Computed properties of BaBO3 (P1)

BaBO3 was built from BaBS3 (P1) by replacing S by O.

Method
We optimised the atoms and lattice with plane-wave PBEsol in our DFT code. We then ran the hybrid HSE06 (our DFT code) on the result. For comparison we relaxed it with the machine-learned potential SevenNet-0 and r2SCAN (our DFT code).

Computing times, on virtual CPUs of a shared AMD EPYC server
Method | k-points | One run
PBEsol (our DFT code) | 7×5×4 | 55 s on 1 CPU
r2SCAN (our DFT code) | 7×5×4 | 46 s on 1 CPU
mBEEF (VASP) | 7×5×4 | not given
HSE06 (our DFT code) | 4×3×2 | 60 s on 1 CPU
r2SCAN0 (our DFT code) | 4×3×2 | 80 s on 1 CPU
SevenNet-0 | n/a | under 1 s on 1 CPU
One run is the wall time to compute the 10-atom cell from scratch, at fixed geometry with those k-points, plus any analysis of its bands, orbitals and charges, which differs between methods.

Properties
Band gap (eV): PBEsol gives 3.70, HSE06 gives 5.43, r2SCAN gives 4.19
Formation energy (eV/atom): PBEsol gives −2.446, SevenNet-0 gives −2.430, r2SCAN gives −2.571
Volume per atom (Å³): PBEsol gives 15.47, SevenNet-0 gives 16.51, r2SCAN gives 15.71
Mean static permittivity: PBEsol gives 8.7, r2SCAN gives 8.2
Bulk modulus (GPa): PBEsol gives 44, SevenNet-0 gives 40, r2SCAN gives 40
Harmonic-mean electron mass (m_e): r2SCAN gives 0.868
Mean electronic permittivity: PBEsol gives 2.99, r2SCAN gives 2.79

In PBEsol the gap is indirect; the valence edge is mainly O p.

Stability
At 0 K, PBEsol finds no imaginary vibration at the zone centre.

Structure
data_BaBO3
_symmetry_space_group_name_H-M 'P1'
_symmetry_Int_Tables_number 1
_cell_length_a 3.913
_cell_length_b 5.353
_cell_length_c 7.947
_cell_angle_alpha 71.43
_cell_angle_beta 78.83
_cell_angle_gamma 88.04
loop_
_atom_site_label
_atom_site_fract_x
_atom_site_fract_y
_atom_site_fract_z
B1 0.2888 0.3558 0.2198
B2 0.507 0.557 0.8863
O1 0.3623 0.5766 0.0645
O2 0.4177 0.1177 0.2371
O3 0.4234 0.3448 0.8434
O4 0.6987 0.7718 0.7717
O5 0.8597 0.6311 0.333
O6 0.0524 0.3867 0.3704
Ba1 0.9023 0.9896 0.0037
Ba2 0.2713 0.7139 0.5316